Relaxed structures: Ta2MoFe

In Ta2MoFe, every Fe atom was replaced by Mn, Re or Os. Each began in the structure of Ta2MoFe, and the atoms and the lattice relaxed within its symmetry.

Ta2MoFe (Fm-3m), relaxed in PBEsol (VASP):
{"group": "Fm-3m", "cell": {"a": 6.221}, "sites": [["Fe", "4b", 0, 0, 0.5], ["Mo", "4a", 0, 0, 0], ["Ta", "8c", 0.25, 0.25, 0.25]]}

Ta2MoFe (Fm-3m), relaxed in LDA (Quantum ESPRESSO):
{"group": "Fm-3m", "cell": {"a": 6.17}, "sites": [["Fe", "4b", 0, 0, 0.5], ["Mo", "4a", 0, 0, 0], ["Ta", "8c", 0.25, 0.25, 0.25]]}

Ta2MoFe (Fm-3m), relaxed in rSCAN (GPAW):
{"group": "Fm-3m", "cell": {"a": 6.257}, "sites": [["Fe", "4b", 0, 0, 0.5], ["Mo", "4a", 0, 0, 0], ["Ta", "8c", 0.25, 0.25, 0.25]]}

Ta2MoFe (Fm-3m), relaxed in HSE06 (VASP):
{"group": "Fm-3m", "cell": {"a": 6.253}, "sites": [["Fe", "4b", 0, 0, 0.5], ["Mo", "4a", 0, 0, 0], ["Ta", "8c", 0.25, 0.25, 0.25]]}

Ta2MoMn (Fm-3m), relaxed in PBEsol (VASP):
{"group": "Fm-3m", "cell": {"a": 6.237}, "sites": [["Mn", "4b", 0, 0, 0.5], ["Mo", "4a", 0, 0, 0], ["Ta", "8c", 0.25, 0.25, 0.25]]}

Ta2MoMn (Fm-3m), relaxed in LDA (Quantum ESPRESSO):
{"group": "Fm-3m", "cell": {"a": 6.187}, "sites": [["Mn", "4b", 0, 0, 0.5], ["Mo", "4a", 0, 0, 0], ["Ta", "8c", 0.25, 0.25, 0.25]]}

Ta2MoMn (Fm-3m), relaxed in rSCAN (GPAW):
{"group": "Fm-3m", "cell": {"a": 6.273}, "sites": [["Mn", "4b", 0, 0, 0.5], ["Mo", "4a", 0, 0, 0], ["Ta", "8c", 0.25, 0.25, 0.25]]}

Ta2MoMn (Fm-3m), relaxed in HSE06 (VASP):
{"group": "Fm-3m", "cell": {"a": 6.262}, "sites": [["Mn", "4b", 0, 0, 0.5], ["Mo", "4a", 0, 0, 0], ["Ta", "8c", 0.25, 0.25, 0.25]]}

Ta2MoRe (Fm-3m), relaxed in r2SCAN (VASP):
{"group": "Fm-3m", "cell": {"a": 6.405}, "sites": [["Mo", "4a", 0, 0, 0], ["Re", "4b", 0, 0, 0.5], ["Ta", "8c", 0.25, 0.25, 0.25]]}

Ta2MoRe (Fm-3m), relaxed in PBEsol (VASP):
{"group": "Fm-3m", "cell": {"a": 6.366}, "sites": [["Mo", "4a", 0, 0, 0], ["Re", "4b", 0, 0, 0.5], ["Ta", "8c", 0.25, 0.25, 0.25]]}

Ta2MoRe (Fm-3m), relaxed in LDA (Quantum ESPRESSO):
{"group": "Fm-3m", "cell": {"a": 6.321}, "sites": [["Mo", "4a", 0, 0, 0], ["Re", "4b", 0, 0, 0.5], ["Ta", "8c", 0.25, 0.25, 0.25]]}

Ta2MoRe (Fm-3m), relaxed in rSCAN (GPAW):
{"group": "Fm-3m", "cell": {"a": 6.4}, "sites": [["Mo", "4a", 0, 0, 0], ["Re", "4b", 0, 0, 0.5], ["Ta", "8c", 0.25, 0.25, 0.25]]}

Ta2MoOs (Fm-3m), relaxed in r2SCAN (VASP):
{"group": "Fm-3m", "cell": {"a": 6.384}, "sites": [["Mo", "4a", 0, 0, 0], ["Os", "4b", 0, 0, 0.5], ["Ta", "8c", 0.25, 0.25, 0.25]]}

Ta2MoOs (Fm-3m), relaxed in PBEsol (VASP):
{"group": "Fm-3m", "cell": {"a": 6.345}, "sites": [["Mo", "4a", 0, 0, 0], ["Os", "4b", 0, 0, 0.5], ["Ta", "8c", 0.25, 0.25, 0.25]]}

Ta2MoOs (Fm-3m), relaxed in LDA (Quantum ESPRESSO):
{"group": "Fm-3m", "cell": {"a": 6.302}, "sites": [["Mo", "4a", 0, 0, 0], ["Os", "4b", 0, 0, 0.5], ["Ta", "8c", 0.25, 0.25, 0.25]]}

Ta2MoOs (Fm-3m), relaxed in rSCAN (GPAW):
{"group": "Fm-3m", "cell": {"a": 6.376}, "sites": [["Mo", "4a", 0, 0, 0], ["Os", "4b", 0, 0, 0.5], ["Ta", "8c", 0.25, 0.25, 0.25]]}

Ta2MoOs (Fm-3m), relaxed in HSE06 (VASP):
{"group": "Fm-3m", "cell": {"a": 6.36}, "sites": [["Mo", "4a", 0, 0, 0], ["Os", "4b", 0, 0, 0.5], ["Ta", "8c", 0.25, 0.25, 0.25]]}

Ta2MoOs (Fm-3m), held on the lattice of Ta2MoFe, relaxed in r2SCAN (VASP):
{"group": "Fm-3m", "cell": {"a": 6.265}, "sites": [["Mo", "4a", 0, 0, 0], ["Os", "4b", 0, 0, 0.5], ["Ta", "8c", 0.25, 0.25, 0.25]]}

Ta2MoOs (Fm-3m), held on the lattice of Ta2MoFe, relaxed in PBEsol (VASP):
{"group": "Fm-3m", "cell": {"a": 6.221}, "sites": [["Mo", "4a", 0, 0, 0], ["Os", "4b", 0, 0, 0.5], ["Ta", "8c", 0.25, 0.25, 0.25]]}

Ta2MoOs (Fm-3m), held on the lattice of Ta2MoFe, relaxed in LDA (Quantum ESPRESSO):
{"group": "Fm-3m", "cell": {"a": 6.17}, "sites": [["Mo", "4a", 0, 0, 0], ["Os", "4b", 0, 0, 0.5], ["Ta", "8c", 0.25, 0.25, 0.25]]}

Ta2MoOs (Fm-3m), held on the lattice of Ta2MoFe, relaxed in rSCAN (GPAW):
{"group": "Fm-3m", "cell": {"a": 6.257}, "sites": [["Mo", "4a", 0, 0, 0], ["Os", "4b", 0, 0, 0.5], ["Ta", "8c", 0.25, 0.25, 0.25]]}

Ta2MoOs (Fm-3m), held on the lattice of Ta2MoFe, relaxed in HSE06 (VASP):
{"group": "Fm-3m", "cell": {"a": 6.253}, "sites": [["Mo", "4a", 0, 0, 0], ["Os", "4b", 0, 0, 0.5], ["Ta", "8c", 0.25, 0.25, 0.25]]}
